MoRhPt2Al4 (P4mm)

MoRhPt2Al4 was derived from RuRhPt2Al4 (P4mm; itself made from RuAl by substitution) by replacing Ru by Mo.

Method
We optimised the atoms and lattice with plane-wave r2SCAN in our DFT code, keeping the symmetry. For comparison we relaxed it with the hybrid HSE06 (our DFT code), PBEsol (our DFT code) and the machine-learned potential PET-OMat-S.

Computing times, on virtual CPUs of a shared AMD EPYC server
Method | k-points | One run
r2SCAN (our DFT code) | 13×13×4 | 1.7 min on 1 CPU
r2SCAN (VASP) | 13×13×4 | not given
PBEsol (our DFT code) | 13×13×4 | 54 s on 1 CPU
r2SCAN+SOC (our DFT code) | 13×13×4 | 1.7 min on 2 CPUs
HSE06 (our DFT code) | 11×11×3 | 72 s on 6 CPUs
PET-OMat-S | n/a | under 1 s on 1 CPU
One run is the wall time to compute the 8-atom cell from scratch, at fixed geometry with those k-points, plus any analysis of its bands, orbitals and charges, which differs between methods.

A machine-learned potential finds that this structure, once disturbed, distorts and gains at least 26 meV per atom. HSE06 tends to make a metal's bands too wide and its moments too large, so a GGA is often nearer to measurement. The density of states is a broadened average over interpolated bands, and can be 20% or more from the value at the Fermi level itself.

Structure
Tetragonal, P4mm (No. 99), with a = 3.067 Å, c = 12.107 Å
Al 1a (0, 0, 0.0051), 1a (0, 0, 0.2535), 1a (0, 0, 0.5026), 1a (0, 0, 0.7395)
Mo 1b (1/2, 1/2, 0.8736)
Rh 1b (1/2, 1/2, 0.6174)
Pt 1b (1/2, 1/2, 0.1327), 1b (1/2, 1/2, 0.3756)

Stability
At 0 K, PBEsol finds it unstable against strain.

Properties
Formation energy (eV/atom): r2SCAN gives −0.778, HSE06 gives −0.856, PBEsol gives −0.732, PET-OMat-S gives −0.734
Volume per atom (Å³): r2SCAN gives 14.23, HSE06 gives 14.15, PBEsol gives 14.13, PET-OMat-S gives 14.54
Density of states at E_F (states/eV per atom): r2SCAN gives 0.57, HSE06 gives 0.50, PBEsol gives 0.59
Highest phonon at Γ (cm⁻¹): PBEsol gives 360, PET-OMat-S gives 350

It has no band gap in r2SCAN. It has none in HSE06 either.